Relaxed structures: AlPS4

Biaxial strain was applied to AlPS4 in the (001) plane. Positive strain is tensile. Indices refer to the conventional cell of the ordered crystal (P-42c). The atoms and the rest of the lattice relaxed, so that the only stress is the imposed one.

AlPS4 (P-42c), relaxed in PBE+D3(BJ) (ABINIT):
{"group": "P-42c", "cell": {"a": 5.69, "c": 8.672}, "sites": [["Al", "2c", 0.5, 0.5, 0.25], ["P", "2b", 0, 0.5, 0.75], ["S", "8n", 0.2244, 0.2939, 0.6192]]}

AlPS4 (P-42c), +1% biaxial strain in the (001) plane, relaxed in PBE+D3(BJ) (ABINIT):
{"group": "P-42c", "cell": {"a": 5.747, "c": 8.549}, "sites": [["Al", "2c", 0.5, 0.5, 0.25], ["P", "2b", 0, 0.5, 0.75], ["S", "8n", 0.2243, 0.2963, 0.6181]]}

AlPS4 (P-42c), +2% biaxial strain in the (001) plane, relaxed in PBE+D3(BJ) (ABINIT):
{"group": "P-42c", "cell": {"a": 5.804, "c": 8.433}, "sites": [["Al", "2c", 0.5, 0.5, 0.25], ["P", "2b", 0, 0.5, 0.75], ["S", "8n", 0.2242, 0.2987, 0.617]]}

AlPS4 (P-42c), +3% biaxial strain in the (001) plane, relaxed in PBE+D3(BJ) (ABINIT):
{"group": "P-42c", "cell": {"a": 5.861, "c": 8.318}, "sites": [["Al", "2c", 0.5, 0.5, 0.25], ["P", "2b", 0, 0.5, 0.75], ["S", "8n", 0.224, 0.3011, 0.6158]]}

AlPS4 (P-42c), +3% biaxial strain in the (001) plane, other dimensions held, relaxed in PBE+D3(BJ) (ABINIT):
{"group": "P-42c", "cell": {"a": 5.861, "c": 8.671}, "sites": [["Al", "2c", 0.5, 0.5, 0.25], ["P", "2b", 0, 0.5, 0.75], ["S", "8n", 0.224, 0.3031, 0.6196]]}
